Relaxed structures: Zr6C2N

The outermost plane of C on both faces of a (101) film of Zr6C2N was replaced by B, Si or Ge. The film has 36 atoms in its cell. They relaxed, at the in-plane lattice that an earlier step gave it.

A (101) film of Zr6C2N, about 10 Å thick ({301} on the underlying tetragonal axes), relaxed in PBEsol:
36
Lattice="11.373 0 0 0 5.4244 0 0 0 21.2671" pbc="T T F"
Zr 2.128 3.827 6.686
Zr 7.814 4.31 6.686
Zr 4.253 1.242 6.759
Zr 9.939 1.47 6.759
C 6.02 0.037 6.875
C 0.334 2.676 6.875
N 8.844 0.03 8.154
N 3.158 2.683 8.154
Zr 5.031 3.962 8.215
Zr 10.717 4.175 8.215
Zr 1.336 1.276 8.254
Zr 7.023 1.436 8.254
Zr 9.831 1.24 9.84
Zr 4.144 1.472 9.84
Zr 7.953 4.004 9.806
Zr 2.267 4.133 9.806
C 6.046 2.738 9.877
C 0.36 5.399 9.877
C 3.251 0.026 11.39
C 8.937 2.687 11.39
Zr 10.839 3.952 11.428
Zr 5.153 4.185 11.428
Zr 1.344 1.292 11.461
Zr 7.03 1.42 11.461
Zr 7.961 3.988 13.013
Zr 2.274 4.149 13.013
Zr 4.266 1.25 13.053
Zr 9.953 1.462 13.053
N 0.453 2.742 13.113
N 6.139 5.395 13.113
C 3.277 2.749 14.392
C 8.963 5.388 14.392
Zr 5.044 3.954 14.508
Zr 10.731 4.182 14.508
Zr 7.169 1.115 14.581
Zr 1.483 1.598 14.581

A (101) film of Zr6C2N, about 10 Å thick ({301} on the underlying tetragonal axes), relaxed in r2SCAN:
36
Lattice="11.373 0 0 0 5.4244 0 0 0 21.2671" pbc="T T F"
Zr 4.304 1.275 6.633
Zr 9.991 1.438 6.633
Zr 2.115 3.825 6.625
Zr 7.802 4.311 6.625
C 6.015 0.058 6.875
C 0.328 2.654 6.875
N 8.862 0.026 8.071
N 3.176 2.686 8.071
Zr 1.393 1.218 8.187
Zr 7.079 1.494 8.187
Zr 5.028 3.966 8.201
Zr 10.715 4.17 8.201
Zr 9.853 1.272 9.816
Zr 4.167 1.44 9.816
Zr 7.949 4.037 9.826
Zr 2.262 4.1 9.826
C 6.059 2.736 9.86
C 0.373 5.4 9.86
C 3.238 0.024 11.407
Zr 1.348 1.324 11.441
Zr 7.035 1.388 11.441
C 8.924 2.688 11.407
Zr 10.817 3.984 11.451
Zr 5.13 4.152 11.451
Zr 4.269 1.254 13.066
Zr 9.955 1.458 13.066
Zr 7.904 3.93 13.08
Zr 2.218 4.206 13.08
N 0.435 2.738 13.196
N 6.121 5.398 13.196
C 3.282 2.77 14.392
C 8.969 5.367 14.392
Zr 7.182 1.113 14.642
Zr 1.495 1.599 14.642
Zr 4.993 3.987 14.634
Zr 10.679 4.15 14.634

A (101) film of Zr6C2N, about 10 Å thick ({301} on the underlying tetragonal axes), with B for the outermost C, relaxed in PBEsol:
36
Lattice="11.373 0 0 0 5.4244 0 0 0 20.8931" pbc="T T F"
B 0.31 2.722 6.436
B 5.997 5.415 6.436
Zr 2.213 4.02 6.526
Zr 7.9 4.117 6.526
Zr 9.826 1.305 6.562
Zr 4.14 1.407 6.562
N 3.154 2.77 7.999
Zr 5.066 4.021 8.043
Zr 10.753 4.116 8.043
N 8.84 5.367 7.999
Zr 6.947 1.339 8.098
Zr 1.261 1.373 8.098
Zr 9.801 1.192 9.645
Zr 4.114 1.521 9.645
Zr 7.943 3.984 9.61
Zr 2.257 4.153 9.61
C 6.03 2.742 9.703
C 0.343 5.394 9.703
C 3.267 0.03 11.19
C 8.954 2.682 11.19
Zr 10.869 3.904 11.248
Zr 5.183 4.233 11.248
Zr 1.354 1.272 11.283
Zr 7.04 1.441 11.283
Zr 2.35 4.051 12.795
Zr 8.036 4.085 12.795
N 6.143 0.058 12.894
Zr 4.231 1.308 12.85
Zr 9.917 1.404 12.85
N 0.457 2.655 12.894
Zr 10.844 4.017 14.331
Zr 5.157 4.119 14.331
Zr 7.084 1.308 14.367
Zr 1.397 1.404 14.367
B 8.987 0.009 14.458
B 3.3 2.703 14.458

A (101) film of Zr6C2N, about 10 Å thick ({301} on the underlying tetragonal axes), with B for the outermost C, relaxed in r2SCAN:
36
Lattice="11.373 0 0 0 5.4244 0 0 0 20.8931" pbc="T T F"
B 0.301 2.742 6.383
B 5.988 5.395 6.383
Zr 9.865 1.291 6.465
Zr 4.179 1.422 6.465
Zr 2.206 4.039 6.465
Zr 7.892 4.098 6.465
N 3.165 2.785 7.924
N 8.851 5.352 7.924
Zr 1.273 1.358 8.041
Zr 6.959 1.354 8.041
Zr 5.068 4.024 8.027
Zr 10.755 4.112 8.027
Zr 9.808 1.211 9.612
Zr 4.122 1.501 9.612
Zr 7.937 4.002 9.619
Zr 2.25 4.135 9.619
C 6.032 2.739 9.696
C 0.345 5.398 9.696
C 3.265 0.027 11.197
C 8.952 2.685 11.197
Zr 1.36 1.289 11.274
Zr 7.047 1.423 11.274
Zr 10.862 3.924 11.282
Zr 5.175 4.213 11.282
Zr 4.229 1.312 12.866
Zr 9.915 1.4 12.866
Zr 2.338 4.067 12.852
Zr 8.024 4.07 12.852
N 6.132 0.073 12.969
N 0.446 2.639 12.969
Zr 7.091 1.327 14.428
Zr 1.405 1.386 14.428
Zr 10.805 4.003 14.428
Zr 5.118 4.134 14.428
B 8.996 0.03 14.51
B 3.309 2.682 14.51

A (101) film of Zr6C2N, about 10 Å thick ({301} on the underlying tetragonal axes), with Si for the outermost C, relaxed in PBEsol:
36
Lattice="11.373 0 0 0 5.4244 0 0 0 20.8931" pbc="T T F"
Si 10.459 3.903 5.496
Si 4.773 4.234 5.496
Zr 2.244 3.975 6.421
Zr 7.93 4.162 6.421
Zr 9.863 1.29 6.494
Zr 4.177 1.422 6.494
N 3.148 2.744 7.994
N 8.834 5.393 7.994
Zr 6.954 1.338 8.126
Zr 1.268 1.375 8.126
Zr 5.04 4.009 8.111
Zr 10.727 4.128 8.111
Zr 9.805 1.258 9.598
Zr 4.119 1.455 9.598
Zr 7.916 3.999 9.594
Zr 2.23 4.137 9.594
C 0.342 0.01 9.701
C 6.028 2.702 9.701
C 8.955 2.722 11.192
C 3.269 5.414 11.192
Zr 1.381 1.287 11.299
Zr 7.067 1.425 11.299
Zr 10.865 3.97 11.296
Zr 5.178 4.167 11.296
Zr 4.257 1.297 12.782
Zr 9.943 1.415 12.782
Zr 2.343 4.05 12.767
Zr 8.029 4.087 12.767
N 6.149 0.031 12.899
N 0.463 2.681 12.899
Zr 10.807 4.002 14.399
Zr 5.12 4.135 14.399
Zr 7.053 1.263 14.472
Zr 1.367 1.449 14.472
Si 10.211 1.19 15.397
Si 4.524 1.522 15.397

A (101) film of Zr6C2N, about 10 Å thick ({301} on the underlying tetragonal axes), with Si for the outermost C, relaxed in r2SCAN:
36
Lattice="11.373 0 0 0 5.4244 0 0 0 20.8931" pbc="T T F"
Si 10.453 3.934 5.403
Si 4.767 4.202 5.403
Zr 2.225 3.956 6.342
Zr 7.912 4.18 6.342
Zr 9.887 1.317 6.414
Zr 4.2 1.395 6.414
N 3.148 2.728 7.944
N 8.834 5.408 7.944
Zr 5.038 4.001 8.05
Zr 10.725 4.136 8.05
Zr 6.963 1.347 8.097
Zr 1.277 1.365 8.097
Zr 9.808 1.262 9.58
Zr 4.122 1.45 9.58
Zr 7.916 3.998 9.575
Zr 2.229 4.139 9.575
C 0.335 0.004 9.691
C 6.021 2.708 9.691
C 8.962 2.717 11.202
C 3.276 5.42 11.202
Zr 1.381 1.286 11.318
Zr 7.068 1.426 11.318
Zr 10.862 3.974 11.313
Zr 5.175 4.163 11.313
Zr 4.259 1.289 12.843
Zr 9.945 1.424 12.843
Zr 2.334 4.059 12.796
Zr 8.02 4.077 12.796
N 6.149 0.016 12.949
N 0.463 2.696 12.949
Zr 10.783 4.029 14.479
Zr 5.097 4.108 14.479
Zr 7.072 1.244 14.551
Zr 1.385 1.468 14.551
Si 10.217 1.222 15.49
Si 4.53 1.49 15.49

A (101) film of Zr6C2N, about 10 Å thick ({301} on the underlying tetragonal axes), with Ge for the outermost C, relaxed in PBEsol:
36
Lattice="11.373 0 0 0 5.4244 0 0 0 20.8931" pbc="T T F"
Ge 10.506 3.897 5.447
Ge 4.82 4.24 5.447
Zr 2.242 3.982 6.421
Zr 7.929 4.155 6.421
Zr 9.859 1.294 6.506
Zr 4.173 1.419 6.506
N 3.15 2.749 7.99
N 8.837 5.388 7.99
Zr 6.953 1.334 8.127
Zr 1.267 1.378 8.127
Zr 5.044 4.007 8.113
Zr 10.73 4.13 8.113
Zr 9.803 1.254 9.601
Zr 4.117 1.459 9.601
Zr 7.917 3.998 9.593
Zr 2.23 4.139 9.593
C 0.341 0.009 9.702
C 6.027 2.703 9.702
C 8.956 2.721 11.191
C 3.27 5.415 11.191
Zr 1.38 1.285 11.301
Zr 7.067 1.427 11.301
Zr 10.867 3.966 11.292
Zr 5.18 4.171 11.292
Zr 4.253 1.295 12.78
Zr 9.94 1.418 12.78
Zr 2.344 4.046 12.767
Zr 8.03 4.09 12.767
N 6.147 0.036 12.903
N 0.46 2.676 12.903
Zr 10.811 4.006 14.387
Zr 5.124 4.131 14.387
Zr 7.055 1.27 14.472
Zr 1.368 1.442 14.472
Ge 10.164 1.185 15.446
Ge 4.477 1.528 15.446

A (101) film of Zr6C2N, about 10 Å thick ({301} on the underlying tetragonal axes), with Ge for the outermost C, relaxed in r2SCAN:
36
Lattice="11.373 0 0 0 5.4244 0 0 0 20.8931" pbc="T T F"
Ge 10.508 3.934 5.359
Ge 4.821 4.203 5.359
Zr 2.221 3.966 6.342
Zr 7.908 4.171 6.342
Zr 9.885 1.319 6.425
Zr 4.199 1.393 6.425
N 3.152 2.734 7.936
N 8.839 5.403 7.936
Zr 6.964 1.345 8.097
Zr 1.278 1.368 8.097
Zr 5.041 4.002 8.058
Zr 10.727 4.134 8.058
Zr 9.807 1.258 9.582
Zr 4.121 1.454 9.582
Zr 7.917 3.998 9.575
Zr 2.231 4.139 9.575
C 0.335 0.002 9.691
C 6.021 2.71 9.691
C 8.962 2.715 11.202
C 3.275 5.422 11.202
Zr 1.38 1.285 11.318
Zr 7.066 1.427 11.318
Zr 10.863 3.971 11.311
Zr 5.176 4.166 11.311
Zr 4.256 1.29 12.835
Zr 9.943 1.422 12.835
Zr 2.333 4.057 12.796
Zr 8.019 4.08 12.796
N 6.145 0.022 12.957
N 0.458 2.691 12.957
Zr 10.785 4.031 14.468
Zr 5.098 4.106 14.468
Zr 7.076 1.254 14.551
Zr 1.389 1.459 14.551
Ge 10.162 1.221 15.534
Ge 4.476 1.491 15.534
